CdZn6O7 (Imm2)

The starting structure is that of ZnO (F-43m), with 1/7 of the Zn replaced by Cd in one ordered arrangement.

The geometry is from PBEsol (VASP, 520 eV cutoff) under symmetry constraints. Values from the machine-learned potential MACE-MPA-0 follow a separate relaxation.

Computing times, on virtual CPUs of a shared server
Method | k-points | One run
PBEsol (VASP) | 7×7×7 | 3.4 min on 6 CPUs
MACE-MPA-0 | n/a | under 1 s on 1 CPU
One run is the wall time to compute the 14-atom cell from scratch, at fixed geometry with those k-points, plus any analysis of its bands, orbitals and charges, which differs between methods.

The crystal is orthorhombic (Imm2). Its primitive cell in extended XYZ format, in Å:
14
Lattice="0 -3.261 0 -4.6125 0 0 -2.3063 1.6305 -11.5201" pbc="T T T"
O -3.487 -1.63 -3.348
O -1.182 0 -4.982
O -3.488 -1.63 -6.539
O -5.793 0 -8.172
O -3.509 -1.63 -9.676
O -3.196 -1.63 0
O -1.203 0 -1.844
Zn -4.61 0 -3.395
Zn -2.308 -1.63 -4.946
Zn -4.615 0 -6.574
Zn -2.304 -1.63 -8.125
Zn -4.617 0 -9.765
Zn -2.311 -1.63 -1.755
Cd -0.044 0 0

Zn has 4 O at 1.96 to 1.99 Å; Cd has 4 O at 2.18 to 2.19 Å.

Property | PBEsol | MACE-MPA-0
Band gap (eV) | 0.34 | n/a
Formation energy (eV/atom) | −1.406 | −1.497
Volume per atom (Å³) | 12.38 | 12.98
Bulk modulus (GPa) | n/a | 120
Harmonic-mean electron mass (m_e) | 0.076 | n/a
Harmonic-mean hole mass (m_e) | 0.23 | n/a

In PBEsol the gap is direct; the valence edge is mainly O p and Zn d; the conduction edge is mainly Zn s and O s.

At 0 K, MACE-MPA-0 finds no imaginary vibration in a supercell of 56 atoms.